Relaxed structures: CdHgSeTe

A uniaxial stress strained CdHgSeTe along [0001]. Positive strain is tensile. Indices refer to the conventional cell of the ordered crystal (R3m). The atoms and the rest of the lattice relaxed, so that the only stress is the imposed one.

CdHgSeTe (R3m), -1% uniaxial strain along [0001], relaxed in PBEsol (VASP):
{"group": "R3m", "cell": {"a": 4.486, "c": 21.623}, "sites": [["Cd", "3a", 0, 0, 0.5043], ["Hg", "3a", 0, 0, 0.9951], ["Se", "3a", 0, 0, 0.6257], ["Te", "3a", 0, 0, 0.1249]]}

CdHgSeTe (R3m), -0.5% uniaxial strain along [0001], relaxed in PBEsol (VASP):
{"group": "R3m", "cell": {"a": 4.479, "c": 21.732}, "sites": [["Cd", "3a", 0, 0, 0.4955], ["Hg", "3a", 0, 0, 0.0046], ["Se", "3a", 0, 0, 0.3746], ["Te", "3a", 0, 0, 0.8754]]}

CdHgSeTe (R3m), +0.5% uniaxial strain along [0001], relaxed in PBEsol (VASP):
{"group": "R3m", "cell": {"a": 4.465, "c": 21.951}, "sites": [["Cd", "3a", 0, 0, 0.5049], ["Hg", "3a", 0, 0, 0.9959], ["Se", "3a", 0, 0, 0.625], ["Te", "3a", 0, 0, 0.1242]]}

CdHgSeTe (R3m), +1% uniaxial strain along [0001], relaxed in PBEsol (VASP):
{"group": "R3m", "cell": {"a": 4.458, "c": 22.06}, "sites": [["Cd", "3a", 0, 0, 0.5051], ["Hg", "3a", 0, 0, 0.9962], ["Se", "3a", 0, 0, 0.6247], ["Te", "3a", 0, 0, 0.124]]}

CdHgSeTe (R3m), +1% uniaxial strain along [0001], other dimensions held, relaxed in PBEsol (VASP):
{"group": "R3m", "cell": {"a": 4.472, "c": 22.06}, "sites": [["Cd", "3a", 0, 0, 0.505], ["Hg", "3a", 0, 0, 0.9961], ["Se", "3a", 0, 0, 0.6248], ["Te", "3a", 0, 0, 0.1241]]}
